Relaxed structures: TaNbCN

One point defect at a time was put into TaNbCN: C vacancy (next to 6 Ta); N vacancy (next to 6 Nb); C-on-N antisite (next to 3 Nb and 3 Ta). The perfect cell has 32 atoms. Its lattice was held, and the atoms relaxed.

TaNbCN (P3m1), relaxed in PBEsol (VASP):
{"group": "P3m1", "cell": {"a": 3.09, "c": 10.59}, "sites": [["C", "1a", 0, 0, 0.501], ["C", "1c", "2/3", "1/3", 0.248], ["N", "1a", 0, 0, 0.9988], ["N", "1b", "1/3", "2/3", 0.7505], ["Nb", "1b", "1/3", "2/3", 0.1168], ["Nb", "1c", "2/3", "1/3", 0.8843], ["Ta", "1b", "1/3", "2/3", 0.3841], ["Ta", "1c", "2/3", "1/3", 0.6164]]}

A neutral C vacancy (next to 6 Ta) in TaNbCN (P3m1), 32-atom cell, relaxed in PBEsol (VASP):
{"group": "P3m1", "cell": {"a": 6.18, "c": 10.59}, "sites": [["C", "1c", "2/3", "1/3", 0.2539], ["C", "3d", 0.1679, 0.3358, 0.2476], ["C", "3d", 0.334, 0.167, 0.5012], ["N", "1a", 0, 0, 0.7428], ["N", "1b", "1/3", "2/3", 0.995], ["N", "3d", 0.002, 0.501, 0.7508], ["N", "3d", 0.3341, 0.167, 0.9999], ["Nb", "1a", 0, 0, 0.1151], ["Nb", "1c", "2/3", "1/3", 0.8879], ["Nb", "3d", 0.0024, 0.5012, 0.1138], ["Nb", "3d", 0.1642, 0.3284, 0.8871], ["Ta", "1a", 0, 0, 0.3851], ["Ta", "1c", "2/3", "1/3", 0.6157], ["Ta", "3d", 0.1669, 0.3338, 0.6194], ["Ta", "3d", 0.5012, 0.0025, 0.3815]]}

A neutral N vacancy (next to 6 Nb) in TaNbCN (P3m1), 32-atom cell, relaxed in PBEsol (VASP):
{"group": "P3m1", "cell": {"a": 6.18, "c": 10.59}, "sites": [["C", "1b", "1/3", "2/3", 0.5017], ["C", "1c", "2/3", "1/3", 0.246], ["C", "3d", 0.1677, 0.3355, 0.2481], ["C", "3d", 0.3334, 0.1667, 0.5008], ["N", "1a", 0, 0, 0.7528], ["N", "3d", 0.002, 0.501, 0.7513], ["N", "3d", 0.3325, 0.1663, 0.9985], ["Nb", "1a", 0, 0, 0.1148], ["Nb", "1c", "2/3", "1/3", 0.8872], ["Nb", "3d", 0.1701, 0.3401, 0.8851], ["Nb", "3d", 0.5003, 0.0005, 0.1152], ["Ta", "1a", 0, 0, 0.3841], ["Ta", "1c", "2/3", "1/3", 0.6163], ["Ta", "3d", 0.0009, 0.5005, 0.3844], ["Ta", "3d", 0.1663, 0.3325, 0.6162]]}

A neutral C-on-N antisite (next to 3 Nb and 3 Ta) in TaNbCN (P3m1), 32-atom cell, relaxed in PBEsol (VASP):
{"group": "P3m1", "cell": {"a": 6.18, "c": 10.59}, "sites": [["C", "1a", 0, 0, 0.7505], ["C", "1b", "1/3", "2/3", 0.5007], ["C", "1c", "2/3", "1/3", 0.2484], ["C", "3d", 0.1668, 0.3336, 0.2478], ["C", "3d", 0.3336, 0.1668, 0.5007], ["N", "1b", "1/3", "2/3", 0.997], ["N", "3d", 0.3344, 0.1672, 0.9997], ["N", "3d", 0.5001, 0.0003, 0.7513], ["Nb", "1a", 0, 0, 0.1167], ["Nb", "1c", "2/3", "1/3", 0.8839], ["Nb", "3d", 0.0001, 0.5, 0.1164], ["Nb", "3d", 0.1628, 0.3255, 0.8844], ["Ta", "1a", 0, 0, 0.3841], ["Ta", "1c", "2/3", "1/3", 0.6163], ["Ta", "3d", 0.1657, 0.3314, 0.6169], ["Ta", "3d", 0.5001, 0.0002, 0.3836]]}
